Tetragonal BaCaO2 from first principles

This crystal was derived from BaMgO2 (P4/nmm) by replacing Mg by Zn, then replacing Zn by Ca.

r2SCAN: meta-GGA DFT (VASP), gave the structure
HSE06: hybrid DFT (VASP), at the r2SCAN geometry
PBEsol: plane-wave DFT (VASP), relaxed for itself
PET-OMat-S: machine-learned potential, relaxed for itself

Computing times, on virtual CPUs of a shared Intel Xeon server
Method | k-points | One run
r2SCAN (VASP) | 10×10×5 | 4.2 min on 6 CPUs
PBEsol (VASP) | 10×10×5 | 2.1 min on 2 CPUs
HSE06 (VASP) | 6×6×3 | 26 min on 16 CPUs
HSE06+BSE (VASP) | 6×6×3 | 14 min on 16 CPUs
PET-OMat-S | n/a | under 1 s on 1 CPU
One run is the wall time to compute the 8-atom cell from scratch, at fixed geometry with those k-points, plus any analysis of its bands, orbitals and charges, which differs between methods. The time of a method with +BSE in its name includes its semilocal bands and screening, but not the run whose gap it borrows.

A machine-learned potential finds that this structure, once disturbed, distorts and gains at least 46 meV per atom. Optical values are for the mean permittivity over polarisations, from direct transitions, broadened by 0.1 eV or more, and lack excitons, local fields and phonons. They have a k-mesh of their own (16×16×8), which can leave them a few per cent off. For HSE06 they come from the transitions of r2SCAN, all moved by the difference between the direct gaps, which can jump by a few tenths of an eV where that gap changes its k-point or its bands. The onset of absorption is not the band gap. In tests on known crystals, it was typically 23% too low in PBEsol and 8% too low in r2SCAN, but 9% too high with the hybrid HSE06. In tests on transparent crystals, the index at 589 nm was typically 11% too high in PBEsol and 6% too high in r2SCAN, and 3 or 4% off with the hybrid HSE06. In tests on known crystals, the index and extinction at 193 nm were typically 0.1 off, and at times 0.6. A method whose gap is too narrow can find absorption in a crystal that is really transparent at that wavelength.

Band gap (eV): r2SCAN gives 2.57, HSE06 gives 3.59, PBEsol gives 2.10
Formation energy (eV/atom): r2SCAN gives −2.881, PBEsol gives −2.715
Volume per atom (Å³): r2SCAN gives 18.69, PBEsol gives 18.20, PET-OMat-S gives 19.28
Onset of strong absorption (10 per μm), in eV: r2SCAN gives 4.58, HSE06 gives 5.53, PBEsol gives 4.07
Reflectance at 589 nm (%): r2SCAN gives 11.3, HSE06 gives 9.8, PBEsol gives 13.6
Refractive index at 589 nm: r2SCAN gives 2.01, HSE06 gives 1.91, PBEsol gives 2.17
Extinction coefficient at 193 nm: r2SCAN gives 1.00, HSE06 gives 0.59, PBEsol gives 1.46

In r2SCAN the gap is nearly direct; the valence edge is mainly O p; the conduction edge is mainly Ba d. Excitons were added by the Bethe-Salpeter equation (HSE06+BSE, in VASP), on r2SCAN bands moved rigidly to the gap of HSE06. The equation's k-mesh and limited bands can put its refractive index 5% off, or 10% near the absorption edge. HSE06's gap is often 1 to 3 eV too narrow in a wide-gap crystal, and about 1 eV in a thin film, which puts the excitons too low by as much, and an index up to 15% too high. In HSE06+BSE, the mean refractive index at 589 nm is 2.06.

At 0 K, PET-OMat-S finds it unstable against strain.

The crystal is tetragonal (P4/nmm). Its primitive cell in extended XYZ format, in Å:
8
Lattice="4.2593 0 0 0 4.2593 0 0 0 8.2425" pbc="T T T"
O 0 0 0
O 2.13 2.13 0
O 2.13 0 5.207
O 0 2.13 3.035
Ca 2.13 0 7.499
Ca 0 2.13 0.744
Ba 2.13 0 2.77
Ba 0 2.13 5.472

Ca has 5 O at 2.26 to 2.29 Å.